YPdZnSi2 (I-4m2)

The starting structure is a calculated one from the Alexandria database (agm005018436).

We optimised the atoms and lattice with plane-wave r2SCAN, keeping the symmetry. For comparison we relaxed it with PBEsol.

Computing times, on virtual CPUs of a shared Intel Xeon server
Method | k-points | One run
r2SCAN | 9×9×9 | 72 s on 1 CPU
PBEsol | 9×9×9 | 32 s on 1 CPU
r2SCAN+SOC | 9×9×9 | 2.4 min on 1 CPU
HSE06 | 7×7×7 | 2.4 min on 2 CPUs
One run is the wall time to compute the 5-atom cell from scratch, at fixed geometry with those k-points, plus any analysis of its bands, orbitals and charges, which differs between methods.

The plasma energy is the unscreened one, from the bands' slopes on the Fermi surface, which was sampled on a fine grid of its own, and not on the k-mesh. It is not the plasmon's energy, which is shifted by transitions between bands. Among metals that have been measured, Drude fits to optical data mostly come within 10% of such values for simple and noble metals. They are up to about 40% lower for transition metals and their compounds, and lower still for strongly correlated ones. The mean over directions is a root mean square. The resistivity is only the part that phonons cause in a perfect, ordered crystal, by the Boltzmann equation with harmonic phonons and no thermal expansion. In tests, half of 74 compounds measured 1.1 to 2 times r2SCAN's value, or 1.2 to 2.1 times PBEsol's, in part from their defects. A quarter measured more, carbides often several times as much, and a few about a third less than was computed. The mean over directions is the inverse of the mean conductivity, and is near a polycrystal's value.

Tetragonal, I-4m2 (No. 119), with a = 4.024 Å, c = 10.371 Å
Si 4e (0, 0, 0.3881)
Zn 2c (0, 1/2, 1/4)
Y 2a (0, 0, 0)
Pd 2d (1/2, 0, 1/4)

Method | Formation energy (eV/atom) | Volume per atom (Å³) | Resistivity from phonons at 300 K (mean over directions), in μΩ cm | Drude plasma energy (mean over directions), in eV
r2SCAN | −0.788 | 16.80 | 12.4 | 4.48
PBEsol | −0.809 | 16.43 | 12.0 | 4.36

It has no band gap in r2SCAN. It has none in HSE06 either.

At 0 K, r2SCAN finds no imaginary vibration in a supercell of 320 atoms.